Relaxed structures: TlGaSeTe

A uniaxial stress strained TlGaSeTe along [1-100]. Positive strain is tensile. Indices refer to the conventional cell of the ordered crystal (P-6m2). The atoms and the rest of the lattice relaxed, so that the only stress is the imposed one.

TlGaSeTe (P-6m2), -0.75% uniaxial strain along [1-100], relaxed in PBE+D3(BJ) (Quantum ESPRESSO):
{"group": "Amm2", "cell": {"a": 16.478, "b": 4.106, "c": 7.041}, "sites": [["Ga", "4c", 0.4252, 0, 0.9985], ["Se", "4c", 0.363, 0, 0.3326], ["Te", "4c", 0.1852, 0, 0.6688], ["Tl", "4c", 0.0862, 0, 0.3335]]}

TlGaSeTe (P-6m2), -1.5% uniaxial strain along [1-100], relaxed in PBE+D3(BJ) (Quantum ESPRESSO):
{"group": "Amm2", "cell": {"a": 16.545, "b": 4.111, "c": 6.988}, "sites": [["Ga", "4c", 0.4255, 0, 0.996], ["Se", "4c", 0.3632, 0, 0.3307], ["Te", "4c", 0.1853, 0, 0.672], ["Tl", "4c", 0.0858, 0, 0.3347]]}

TlGaSeTe (P-6m2), -2.25% uniaxial strain along [1-100], relaxed in PBE+D3(BJ) (Quantum ESPRESSO):
{"group": "Amm2", "cell": {"a": 16.599, "b": 4.124, "c": 6.935}, "sites": [["Ga", "4c", 0.4258, 0, 0.9896], ["Se", "4c", 0.3633, 0, 0.3252], ["Te", "4c", 0.1853, 0, 0.6789], ["Tl", "4c", 0.0857, 0, 0.3396]]}

TlGaSeTe (P-6m2), -2.25% uniaxial strain along [1-100], other dimensions held, relaxed in PBE+D3(BJ) (Quantum ESPRESSO):
{"group": "Amm2", "cell": {"a": 16.412, "b": 4.096, "c": 6.935}, "sites": [["Ga", "4c", 0.4251, 0, 0.9928], ["Se", "4c", 0.3619, 0, 0.3279], ["Te", "4c", 0.1873, 0, 0.6755], ["Tl", "4c", 0.0864, 0, 0.3371]]}
